Relaxed structures: Si7C

The amount of B in Si7C was varied, by putting it in place of one C atom (site 1 of 2) in cells of 48 and 32 atoms. In each cell the atoms and the lattice relaxed.

Si7C (Cm), relaxed in r2SCAN:
{"group": "Cm", "cell": {"a": 13.642, "b": 3.63, "c": 12.606, "beta": 117.34}, "sites": [["C", "2a", 0.2159, 0.5, 0.1758], ["C", "2a", 0.2187, 0, 0.9558], ["Si", "2a", 0.0282, 0, 0.3439], ["Si", "2a", 0.0286, 0.5, 0.5934], ["Si", "2a", 0.0545, 0.5, 0.1082], ["Si", "2a", 0.056, 0, 0.8655], ["Si", "2a", 0.2183, 0, 0.4329], ["Si", "2a", 0.2187, 0.5, 0.7062], ["Si", "2a", 0.2644, 0, 0.2701], ["Si", "2a", 0.2651, 0.5, 0.0509], ["Si", "2a", 0.2768, 0, 0.8376], ["Si", "2a", 0.2845, 0.5, 0.5624], ["Si", "2a", 0.4556, 0, 0.3888], ["Si", "2a", 0.467, 0.5, 0.143], ["Si", "2a", 0.473, 0, 0.9057], ["Si", "2a", 0.4746, 0.5, 0.6598]]}

Si7C (Cm), relaxed in PBEsol:
{"group": "Cm", "cell": {"a": 13.601, "b": 3.616, "c": 12.555, "beta": 117.31}, "sites": [["C", "2a", 0.2161, 0.5, 0.176], ["C", "2a", 0.2194, 0, 0.958], ["Si", "2a", 0.0283, 0.5, 0.5919], ["Si", "2a", 0.0291, 0, 0.3442], ["Si", "2a", 0.0552, 0.5, 0.1087], ["Si", "2a", 0.0574, 0, 0.8671], ["Si", "2a", 0.2185, 0.5, 0.7066], ["Si", "2a", 0.2197, 0, 0.4325], ["Si", "2a", 0.2627, 0, 0.2668], ["Si", "2a", 0.2643, 0.5, 0.0505], ["Si", "2a", 0.2763, 0, 0.8393], ["Si", "2a", 0.2854, 0.5, 0.5633], ["Si", "2a", 0.4538, 0, 0.3869], ["Si", "2a", 0.466, 0.5, 0.1419], ["Si", "2a", 0.4719, 0, 0.9052], ["Si", "2a", 0.4758, 0.5, 0.6612]]}

Si7C (Cm), relaxed in HSE06:
{"group": "Cm", "cell": {"a": 13.621, "b": 3.622, "c": 12.595, "beta": 117.37}, "sites": [["C", "2a", 0.2161, 0.5, 0.1757], ["C", "2a", 0.2188, 0, 0.9563], ["Si", "2a", 0.0282, 0.5, 0.593], ["Si", "2a", 0.0282, 0, 0.3437], ["Si", "2a", 0.0548, 0.5, 0.108], ["Si", "2a", 0.0561, 0, 0.8657], ["Si", "2a", 0.2185, 0.5, 0.7064], ["Si", "2a", 0.2185, 0, 0.4331], ["Si", "2a", 0.2642, 0, 0.2701], ["Si", "2a", 0.265, 0.5, 0.0508], ["Si", "2a", 0.2764, 0, 0.8378], ["Si", "2a", 0.2846, 0.5, 0.5628], ["Si", "2a", 0.4556, 0, 0.3885], ["Si", "2a", 0.4671, 0.5, 0.1427], ["Si", "2a", 0.4729, 0, 0.9055], ["Si", "2a", 0.4749, 0.5, 0.6599]]}

B substituting for C (site 1 of 2) in Si7C (Cm), 16.7% B, relaxed in r2SCAN:
48
Lattice="6.8463 -5.4307 0.0335 -6.8463 -5.4307 -0.0335 -1.0025 -5.4307 -11.2471" pbc="T T T"
Si -4.527 -12.662 -10.692
Si 2.319 -10.871 -10.659
Si -4.497 -9.051 -10.721
Si -0.955 -14.482 -10.031
Si -0.88 -10.861 -10.021
Si -0.88 -7.241 -10.021
Si -2.33 -12.662 -9.651
Si -2.293 -9.051 -9.664
Si 4.516 -10.871 -9.617
C 0.924 -10.828 -9.252
B -5.929 -9.051 -9.261
C 0.924 -7.274 -9.252
Si 1.047 -12.604 -8.174
Si 1.042 -9.051 -8.209
Si 1.047 -5.498 -8.174
Si -2.588 -12.675 -7.379
Si -2.649 -9.051 -7.4
Si -2.588 -5.427 -7.379
Si -3.883 -10.89 -6.877
Si 2.971 -9.051 -6.864
Si -3.883 -7.213 -6.877
Si -0.516 -12.645 -6.362
Si -0.559 -9.051 -6.4
Si -0.516 -5.457 -6.362
Si -0.403 -10.84 -4.911
Si -0.403 -7.262 -4.911
Si -0.376 -3.62 -4.93
Si 2.785 -9.051 -4.562
Si -4.065 -7.231 -4.585
Si 2.781 -5.44 -4.551
Si 1.625 -10.853 -3.813
Si 1.625 -7.25 -3.813
Si 1.642 -3.62 -3.814
Si -2.132 -10.849 -3.323
Si -2.132 -7.253 -3.323
Si -2.119 -3.62 -3.329
Si -2.098 -5.445 -1.851
Si -2.115 -9.051 -1.835
Si 4.748 -7.227 -1.817
Si 1.559 -7.249 -1.505
Si -5.287 -5.423 -1.538
Si 1.56 -3.62 -1.504
Si 0.148 -9.051 -1.051
Si 0.174 -5.435 -1.049
Si 0.174 -1.806 -1.049
C -3.582 -5.452 -0.557
C 3.264 -7.219 -0.524
C 3.25 -3.62 -0.486

B substituting for C (site 1 of 2) in Si7C (Cm), 16.7% B, relaxed in PBEsol:
48
Lattice="6.8298 -5.4042 0.0335 -6.8298 -5.4042 -0.0335 -1.0002 -5.4042 -11.2179" pbc="T T T"
Si -4.523 -12.601 -10.668
Si -4.497 -9.007 -10.697
Si 2.307 -10.817 -10.635
Si -0.945 -14.411 -10.003
Si -0.873 -10.809 -9.994
Si -0.873 -7.205 -9.994
Si -2.294 -9.007 -9.651
Si -2.33 -12.6 -9.636
Si 4.5 -10.818 -9.602
C 0.924 -10.774 -9.231
B -5.911 -9.007 -9.234
C 0.924 -7.24 -9.231
Si 1.042 -12.536 -8.175
Si 1.037 -9.007 -8.208
Si 1.042 -5.478 -8.175
Si -2.566 -12.615 -7.36
Si -2.641 -9.007 -7.385
Si -2.566 -5.399 -7.36
Si -3.881 -10.841 -6.873
Si 2.957 -9.007 -6.86
Si -3.881 -7.173 -6.873
Si -0.549 -9.007 -6.39
Si -0.495 -12.581 -6.344
Si -0.495 -5.433 -6.344
Si -0.399 -10.782 -4.888
Si -0.399 -7.232 -4.888
Si -0.367 -3.603 -4.907
Si 2.784 -9.007 -4.564
Si -4.054 -7.193 -4.587
Si 2.776 -5.417 -4.554
Si 1.627 -10.797 -3.791
Si 1.627 -7.217 -3.791
Si 1.648 -3.603 -3.792
Si -2.133 -10.795 -3.309
Si -2.133 -7.219 -3.309
Si -2.116 -3.603 -3.315
Si -2.128 -9.007 -1.815
Si 4.723 -7.191 -1.799
Si -2.107 -5.419 -1.832
Si 1.56 -7.215 -1.489
Si -5.27 -5.395 -1.523
Si 1.563 -3.603 -1.488
Si 0.137 -9.007 -1.056
Si 0.165 -5.408 -1.054
Si 0.165 -1.798 -1.054
C 3.253 -7.184 -0.503
C -3.577 -5.426 -0.536
C 3.238 -3.603 -0.462

B substituting for C (site 1 of 2) in Si7C (Cm), 16.7% B, relaxed in HSE06:
48
Lattice="6.8368 -5.4127 0.0291 -6.8368 -5.4127 -0.0291 -0.994 -5.4127 -11.2339" pbc="T T T"
Si -4.518 -12.621 -10.679
Si 2.319 -10.835 -10.65
Si -4.488 -9.021 -10.711
Si -0.942 -14.434 -10.019
Si -0.866 -10.826 -10.007
Si -0.866 -7.216 -10.007
Si -2.285 -9.021 -9.654
Si -2.322 -12.621 -9.639
Si 4.515 -10.835 -9.61
C 0.932 -10.791 -9.243
B -5.91 -9.021 -9.247
C 0.932 -7.252 -9.243
Si 1.05 -12.558 -8.173
Si 1.045 -9.021 -8.209
Si 1.05 -5.485 -8.173
Si -2.573 -12.634 -7.369
Si -2.64 -9.021 -7.393
Si -2.573 -5.408 -7.369
Si -3.874 -10.856 -6.871
Si 2.971 -9.021 -6.864
Si -3.874 -7.186 -6.871
Si -0.503 -12.602 -6.355
Si -0.551 -9.021 -6.397
Si -0.503 -5.441 -6.355
Si -0.4 -10.802 -4.901
Si -0.4 -7.24 -4.901
Si -0.371 -3.608 -4.92
Si 2.785 -9.021 -4.566
Si -4.058 -7.206 -4.584
Si 2.779 -5.423 -4.555
Si 1.626 -10.815 -3.805
Si 1.626 -7.227 -3.805
Si 1.644 -3.608 -3.806
Si -2.131 -10.813 -3.318
Si -2.131 -7.229 -3.318
Si -2.116 -3.608 -3.325
Si -2.121 -9.021 -1.825
Si 4.735 -7.203 -1.812
Si -2.102 -5.426 -1.841
Si 1.561 -7.226 -1.502
Si -5.275 -5.404 -1.531
Si 1.562 -3.608 -1.5
Si 0.142 -9.021 -1.048
Si 0.17 -5.417 -1.045
Si 0.17 -1.8 -1.045
C -3.578 -5.433 -0.55
C 3.259 -7.196 -0.521
C 3.243 -3.608 -0.481

B substituting for C (site 1 of 2) in Si7C (Cm), 25% B, relaxed in r2SCAN:
32
Lattice="-6.8544 1.812 -0.0447 -0.0006 7.246 -0.0009 -1.0215 -1.81 -11.2545" pbc="T T T"
Si -4.529 1.829 -10.734
Si -4.556 5.426 -10.712
Si -7.748 5.438 -10.062
Si -0.962 -0.004 -10.031
Si -2.345 1.823 -9.687
Si -2.358 5.426 -9.66
B -5.953 1.812 -9.266
C -5.947 5.436 -9.292
Si -5.829 3.683 -8.226
Si -5.807 7.188 -8.235
Si -2.648 1.818 -7.406
Si -2.581 5.428 -7.378
Si -3.886 -0.027 -6.896
Si -3.905 3.651 -6.891
Si -7.417 3.662 -6.428
Si -7.362 7.21 -6.415
Si -7.235 1.818 -5.009
Si -7.279 5.431 -4.925
Si -4.068 3.632 -4.588
Si -4.069 7.239 -4.597
Si -5.225 1.813 -3.867
Si -5.238 5.435 -3.853
Si -2.113 -0.003 -3.365
Si -2.15 3.63 -3.297
Si -2.107 1.789 -1.865
Si -2.108 5.461 -1.847
Si -5.287 1.811 -1.548
Si -5.3 5.435 -1.542
Si -6.704 3.617 -1.096
Si -6.69 7.253 -1.087
C -3.583 1.779 -0.565
C -3.598 5.467 -0.564

B substituting for C (site 1 of 2) in Si7C (Cm), 25% B, relaxed in PBEsol:
32
Lattice="-6.8405 1.8017 -0.0455 0.0002 7.2078 -0.0007 -1.0212 -1.8009 -11.2256" pbc="T T T"
Si -4.531 1.816 -10.712
Si -4.557 5.396 -10.688
Si -0.955 -0.004 -10.002
Si -7.729 5.409 -10.036
Si -2.348 1.814 -9.674
Si -2.361 5.397 -9.644
C -5.933 5.407 -9.273
B -5.939 1.801 -9.241
Si -5.823 3.667 -8.226
Si -5.796 7.145 -8.235
Si -2.64 1.809 -7.391
Si -2.555 5.398 -7.358
Si -3.885 -0.032 -6.893
Si -3.906 3.637 -6.888
Si -7.394 3.647 -6.417
Si -7.322 7.163 -6.396
Si -7.212 1.809 -4.994
Si -7.263 5.398 -4.895
Si -4.053 3.612 -4.592
Si -4.06 7.199 -4.6
Si -5.208 1.805 -3.847
Si -5.221 5.403 -3.83
Si -2.112 -0.006 -3.359
Si -2.153 3.61 -3.278
Si -2.116 1.774 -1.848
Si -2.119 5.435 -1.828
Si -5.268 1.804 -1.533
Si -5.286 5.406 -1.527
Si -6.699 3.598 -1.1
Si -6.685 7.217 -1.092
C -3.578 1.769 -0.543
C -3.596 5.439 -0.543

B substituting for C (site 1 of 2) in Si7C (Cm), 25% B, relaxed in HSE06:
32
Lattice="-6.8462 1.8058 -0.041 -0.0006 7.221 -0.0015 -1.0141 -1.8029 -11.2402" pbc="T T T"
Si -4.524 1.823 -10.725
Si -4.55 5.408 -10.699
Si -0.949 -0.004 -10.017
Si -7.727 5.419 -10.043
Si -2.34 1.817 -9.678
Si -2.352 5.408 -9.648
B -5.937 1.806 -9.252
C -5.931 5.418 -9.279
Si -5.819 3.675 -8.221
Si -5.795 7.16 -8.229
Si -2.639 1.813 -7.398
Si -2.563 5.409 -7.367
Si -3.878 -0.029 -6.891
Si -3.898 3.642 -6.886
Si -7.401 3.652 -6.42
Si -7.338 7.182 -6.403
Si -7.222 1.813 -4.997
Si -7.268 5.411 -4.909
Si -4.059 3.62 -4.588
Si -4.063 7.214 -4.597
Si -5.215 1.809 -3.856
Si -5.228 5.416 -3.841
Si -2.111 -0.004 -3.361
Si -2.149 3.618 -3.291
Si -2.112 1.782 -1.857
Si -2.113 5.443 -1.838
Si -5.276 1.806 -1.541
Si -5.29 5.416 -1.535
Si -6.702 3.605 -1.089
Si -6.687 7.229 -1.079
C -3.581 1.775 -0.557
C -3.596 5.448 -0.557
